Relaxed structures: Ga4P3As

One point defect at a time was put into Ga4P3As: Ga-on-P antisite (site 1 of 3); H interstitial; O interstitial. The perfect cell has 32 atoms. Its lattice was held, and the atoms relaxed.

Ga4P3As (Cc), relaxed in r2SCAN:
{"group": "Cc", "cell": {"a": 7.758, "b": 13.439, "c": 7.48, "beta": 121.22}, "sites": [["As", "4a", 0.1885, 0.4574, 0.1275], ["Ga", "4a", 0.1212, 0.2885, 0.9936], ["Ga", "4a", 0.1254, 0.2087, 0.4996], ["Ga", "4a", 0.3702, 0.0433, 0.9989], ["Ga", "4a", 0.3832, 0.4563, 0.5075], ["P", "4a", 0.1886, 0.0422, 0.6268], ["P", "4a", 0.4354, 0.209, 0.1221], ["P", "4a", 0.4397, 0.2908, 0.628]]}

Ga4P3As (Cc), relaxed in PBEsol:
{"group": "Cc", "cell": {"a": 7.741, "b": 13.41, "c": 7.461, "beta": 121.23}, "sites": [["As", "4a", 0.3116, 0.4573, 0.8724], ["Ga", "4a", 0.1163, 0.4561, 0.4918], ["Ga", "4a", 0.13, 0.0433, 0.0011], ["Ga", "4a", 0.3745, 0.2087, 0.5003], ["Ga", "4a", 0.3792, 0.2884, 0.0069], ["P", "4a", 0.0602, 0.2906, 0.3718], ["P", "4a", 0.0649, 0.2091, 0.8783], ["P", "4a", 0.3113, 0.0423, 0.3733]]}

Ga4P3As (Cc), relaxed in r2SCAN+D3(BJ):
{"group": "Cc", "cell": {"a": 7.722, "b": 13.377, "c": 7.447, "beta": 121.21}, "sites": [["As", "4a", 0.3115, 0.4573, 0.8725], ["Ga", "4a", 0.1167, 0.4563, 0.4924], ["Ga", "4a", 0.1299, 0.0433, 0.0012], ["Ga", "4a", 0.3746, 0.2087, 0.5004], ["Ga", "4a", 0.379, 0.2885, 0.0066], ["P", "4a", 0.0603, 0.2907, 0.3719], ["P", "4a", 0.0647, 0.209, 0.8779], ["P", "4a", 0.3113, 0.0422, 0.3732]]}

A neutral Ga-on-P antisite (site 1 of 3) in Ga4P3As (Cc), 32-atom cell, relaxed in r2SCAN:
32
Lattice="-7.7582 0 0.0014 -3.8791 6.7197 0.0007 0.0023 0 -12.7948" pbc="T T T"
Ga -8.732 6.223 -12.782
Ga -4.84 6.164 -12.762
P -2.936 2.785 -10.459
As -6.814 2.798 -10.44
P -8.742 6.192 -10.43
P -4.844 6.17 -10.39
Ga -4.83 3.93 -9.662
Ga -8.811 3.962 -9.667
Ga -6.785 0.535 -9.571
Ga -2.92 0.561 -9.62
Ga -8.705 3.942 -7.294
P -6.775 0.546 -7.182
P -2.891 0.531 -7.23
As -4.845 3.91 -7.218
Ga -2.898 2.718 -6.382
Ga -4.835 6.189 -6.368
Ga -6.798 2.746 -6.296
Ga -8.705 6.217 -6.322
P -6.757 2.778 -3.957
As -2.918 2.777 -3.98
P -8.713 6.198 -3.977
P -4.844 6.168 -3.992
Ga -6.789 0.545 -3.165
Ga -8.683 3.951 -3.243
Ga -4.873 3.957 -3.166
Ga -2.889 0.509 -3.134
P -6.799 0.546 -0.812
P -2.898 0.544 -0.781
As -8.734 3.938 -0.816
P -4.85 3.942 -0.807
Ga -6.75 2.772 -0.064
Ga -2.958 2.773 -0.021

A neutral Ga-on-P antisite (site 1 of 3) in Ga4P3As (Cc), 32-atom cell, relaxed in PBEsol:
32
Lattice="-7.7411 0 0.0017 -3.8706 6.7051 0.0009 0.0028 0 -12.7598" pbc="T T T"
Ga -4.829 6.15 -12.722
Ga -8.713 6.213 -12.746
As -6.803 2.791 -10.412
P -2.932 2.776 -10.43
P -8.724 6.181 -10.399
P -4.833 6.158 -10.358
Ga -2.914 0.558 -9.592
Ga -4.821 3.922 -9.636
Ga -8.796 3.955 -9.647
Ga -6.77 0.533 -9.54
Ga -8.682 3.94 -7.276
P -6.76 0.543 -7.161
P -2.884 0.526 -7.212
As -4.836 3.898 -7.197
Ga -2.882 2.713 -6.371
Ga -4.824 6.174 -6.351
Ga -6.788 2.738 -6.278
Ga -8.685 6.206 -6.302
As -2.911 2.769 -3.97
P -8.693 6.189 -3.964
P -4.833 6.155 -3.983
P -6.739 2.771 -3.943
Ga -6.776 0.543 -3.156
Ga -8.662 3.944 -3.239
Ga -4.861 3.952 -3.157
Ga -2.879 0.506 -3.122
P -6.787 0.542 -0.809
P -2.889 0.54 -0.775
As -8.716 3.931 -0.812
P -4.839 3.937 -0.804
Ga -6.733 2.764 -0.068
Ga -2.953 2.765 -0.023

A neutral Ga-on-P antisite (site 1 of 3) in Ga4P3As (Cc), 32-atom cell, relaxed in r2SCAN+D3(BJ):
32
Lattice="-7.7219 0 0.0015 -3.861 6.6883 0.0007 0.0024 0 -12.7379" pbc="T T T"
Ga -4.817 6.135 -12.703
Ga -8.691 6.194 -12.725
As -6.783 2.785 -10.394
P -2.922 2.771 -10.413
P -8.701 6.164 -10.383
P -4.821 6.142 -10.343
Ga -2.907 0.558 -9.576
Ga -8.77 3.944 -9.625
Ga -4.807 3.912 -9.618
Ga -6.753 0.533 -9.526
Ga -8.665 3.926 -7.262
P -6.743 0.544 -7.151
P -2.878 0.527 -7.199
As -4.824 3.89 -7.186
Ga -2.881 2.705 -6.355
Ga -6.77 2.733 -6.268
Ga -8.664 6.187 -6.294
Ga -4.813 6.16 -6.34
As -2.903 2.764 -3.962
P -4.821 6.139 -3.976
P -8.672 6.17 -3.959
P -6.725 2.765 -3.939
Ga -6.758 0.542 -3.151
Ga -8.641 3.933 -3.229
Ga -4.849 3.94 -3.152
Ga -2.874 0.505 -3.119
P -6.768 0.542 -0.808
P -2.883 0.541 -0.777
As -8.694 3.92 -0.813
P -4.828 3.925 -0.804
Ga -6.719 2.759 -0.064
Ga -2.945 2.759 -0.021

A neutral H interstitial in Ga4P3As (Cc), 32-atom cell, relaxed in r2SCAN:
33
Lattice="-7.7582 0 0.0014 -3.8791 6.7197 0.0007 0.0023 0 -12.7948" pbc="T T T"
Ga -6.741 2.779 -12.792
Ga -2.952 2.788 -12.734
Ga -8.73 6.205 -12.711
Ga -4.839 6.152 -12.738
As -6.77 2.796 -10.385
P -2.923 2.802 -10.382
P -4.841 6.15 -10.391
P -8.731 6.167 -10.329
Ga -6.816 0.528 -9.569
Ga -2.878 0.568 -9.615
Ga -8.761 3.913 -9.604
Ga -4.811 3.948 -9.603
P -6.851 0.576 -7.199
P -2.849 0.574 -7.247
P -8.728 3.855 -7.229
As -4.855 3.931 -7.175
Ga -8.727 6.155 -6.879
Ga -6.816 2.776 -6.357
Ga -2.887 2.768 -6.419
Ga -4.858 6.193 -6.321
H -8.671 6.246 -5.069
P -6.784 2.788 -3.974
As -2.921 2.779 -3.985
P -4.859 6.167 -3.941
P -8.724 6.166 -3.598
Ga -8.697 3.871 -3.151
Ga -6.845 0.587 -3.088
Ga -4.885 3.941 -3.142
Ga -2.854 0.551 -3.034
P -4.847 3.928 -0.777
P -6.801 0.558 -0.735
P -2.894 0.563 -0.687
As -8.731 3.917 -0.736

A neutral H interstitial in Ga4P3As (Cc), 32-atom cell, relaxed in PBEsol:
33
Lattice="-7.7411 0 0.0017 -3.8706 6.7051 0.0009 0.0028 0 -12.7598" pbc="T T T"
Ga -2.942 2.789 -12.702
Ga -4.824 6.142 -12.707
Ga -8.71 6.199 -12.667
As -6.757 2.789 -10.357
P -2.915 2.795 -10.35
P -4.83 6.137 -10.361
P -8.715 6.153 -10.283
Ga -2.869 0.567 -9.591
Ga -8.743 3.899 -9.572
Ga -4.799 3.94 -9.58
Ga -6.809 0.527 -9.536
P -6.852 0.571 -7.168
P -2.838 0.567 -7.224
P -8.713 3.821 -7.199
As -4.848 3.92 -7.154
Ga -8.717 6.127 -6.933
Ga -2.891 2.751 -6.396
Ga -6.797 2.763 -6.328
Ga -4.854 6.172 -6.288
H -8.625 6.283 -5.066
P -6.762 2.78 -3.956
As -2.918 2.768 -3.969
P -4.849 6.153 -3.919
P -8.701 6.157 -3.606
Ga -8.675 3.86 -3.16
Ga -6.832 0.587 -3.085
Ga -4.872 3.934 -3.129
Ga -2.843 0.549 -3.015
P -4.835 3.923 -0.767
P -6.782 0.557 -0.734
P -2.888 0.565 -0.673
As -8.712 3.92 -0.742
Ga -6.729 2.776 -0.006

A neutral H interstitial in Ga4P3As (Cc), 32-atom cell, relaxed in r2SCAN+D3(BJ):
33
Lattice="-7.7219 0 0.0015 -3.861 6.6883 0.0007 0.0024 0 -12.7379" pbc="T T T"
Ga -2.938 2.776 -12.677
Ga -4.816 6.123 -12.681
Ga -8.69 6.177 -12.654
As -6.739 2.783 -10.339
P -2.909 2.789 -10.336
P -8.69 6.138 -10.282
P -4.818 6.121 -10.345
Ga -2.864 0.566 -9.572
Ga -8.72 3.895 -9.559
Ga -4.788 3.929 -9.559
Ga -6.784 0.525 -9.524
P -6.82 0.573 -7.164
P -2.835 0.571 -7.214
P -8.688 3.836 -7.194
As -4.833 3.913 -7.142
Ga -8.687 6.125 -6.852
Ga -2.875 2.754 -6.389
Ga -6.784 2.762 -6.326
Ga -4.836 6.164 -6.29
H -8.624 6.225 -5.056
P -6.752 2.774 -3.956
As -2.909 2.765 -3.967
P -4.836 6.138 -3.923
P -8.683 6.138 -3.586
Ga -6.814 0.584 -3.077
Ga -8.657 3.853 -3.141
Ga -4.862 3.922 -3.128
Ga -2.841 0.547 -3.02
P -4.825 3.91 -0.774
P -6.77 0.555 -0.733
P -2.88 0.561 -0.683
As -8.691 3.9 -0.734
Ga -6.712 2.766 0.002

A neutral O interstitial in Ga4P3As (Cc), 32-atom cell, relaxed in r2SCAN:
33
Lattice="-7.7582 0 0.0014 -3.8791 6.7197 0.0007 0.0023 0 -12.7948" pbc="T T T"
Ga -8.787 6.193 -12.791
Ga -4.906 6.157 -12.78
As -6.778 2.748 -10.404
P -2.917 2.794 -10.443
P -8.744 6.136 -10.409
P -4.859 6.149 -10.419
Ga -2.913 0.555 -9.654
Ga -8.754 3.9 -9.624
Ga -4.819 3.932 -9.639
Ga -6.795 0.471 -9.548
P -2.839 0.56 -7.299
P -8.684 3.847 -7.259
P -6.726 0.457 -7.163
As -4.839 3.913 -7.209
Ga -2.858 2.761 -6.454
Ga -8.576 6.088 -6.511
Ga -6.785 2.693 -6.426
Ga -4.843 6.19 -6.358
P -8.555 5.93 -4.167
P -6.651 2.645 -4.049
As -2.875 2.845 -4.021
P -5.181 6.175 -4.003
O -10.113 6.018 -3.888
Ga -8.505 3.788 -3.283
Ga -4.866 3.977 -3.195
Ga -7.235 0.611 -3.096
Ga -3.132 0.608 -3.137
As -8.743 3.925 -0.858
P -6.873 0.563 -0.784
P -2.98 0.565 -0.779
P -4.88 3.933 -0.822
Ga -6.783 2.784 -0.028
Ga -2.97 2.794 -0.017

A neutral O interstitial in Ga4P3As (Cc), 32-atom cell, relaxed in PBEsol:
33
Lattice="-7.7411 0 0.0017 -3.8706 6.7051 0.0009 0.0028 0 -12.7598" pbc="T T T"
Ga -8.767 6.179 -12.751
Ga -4.891 6.145 -12.746
As -6.76 2.737 -10.373
P -2.908 2.791 -10.413
P -8.725 6.122 -10.376
P -4.848 6.139 -10.39
Ga -2.907 0.557 -9.633
Ga -8.732 3.891 -9.597
Ga -4.806 3.927 -9.614
Ga -6.78 0.466 -9.514
P -2.824 0.564 -7.283
P -8.664 3.841 -7.236
As -4.828 3.909 -7.187
P -6.707 0.454 -7.138
Ga -8.547 6.08 -6.496
Ga -6.771 2.687 -6.41
Ga -2.851 2.756 -6.436
Ga -4.83 6.181 -6.336
P -8.544 5.915 -4.156
P -6.613 2.626 -4.042
As -2.861 2.85 -4.007
P -5.2 6.165 -3.993
O -10.121 5.971 -3.902
Ga -8.463 3.773 -3.276
Ga -4.851 3.978 -3.185
Ga -7.231 0.6 -3.092
Ga -3.152 0.624 -3.116
As -8.721 3.916 -0.857
P -6.854 0.559 -0.785
P -2.972 0.563 -0.769
P -4.868 3.926 -0.818
Ga -6.766 2.776 -0.03
Ga -2.963 2.789 -0.017

A neutral O interstitial in Ga4P3As (Cc), 32-atom cell, relaxed in r2SCAN+D3(BJ):
33
Lattice="-7.7219 0 0.0015 -3.861 6.6883 0.0007 0.0024 0 -12.7379" pbc="T T T"
Ga -4.881 6.129 -12.724
Ga -8.745 6.163 -12.732
As -6.745 2.733 -10.357
P -2.902 2.783 -10.396
P -8.702 6.107 -10.361
P -4.836 6.121 -10.373
Ga -2.899 0.554 -9.613
Ga -8.711 3.882 -9.58
Ga -4.796 3.915 -9.595
Ga -6.763 0.467 -9.502
P -2.821 0.561 -7.269
P -8.641 3.83 -7.225
As -4.816 3.897 -7.176
P -6.692 0.454 -7.129
Ga -8.53 6.062 -6.484
Ga -6.752 2.68 -6.396
Ga -2.844 2.75 -6.424
Ga -4.819 6.163 -6.327
P -8.519 5.903 -4.149
P -6.612 2.626 -4.032
As -2.859 2.836 -4.002
P -5.174 6.148 -3.985
O -10.081 5.976 -3.886
Ga -8.457 3.768 -3.268
Ga -4.842 3.962 -3.181
Ga -7.209 0.603 -3.084
Ga -3.133 0.614 -3.117
As -8.7 3.906 -0.855
P -6.837 0.558 -0.784
P -2.965 0.562 -0.773
P -4.856 3.915 -0.819
Ga -6.75 2.769 -0.028
Ga -2.955 2.782 -0.017
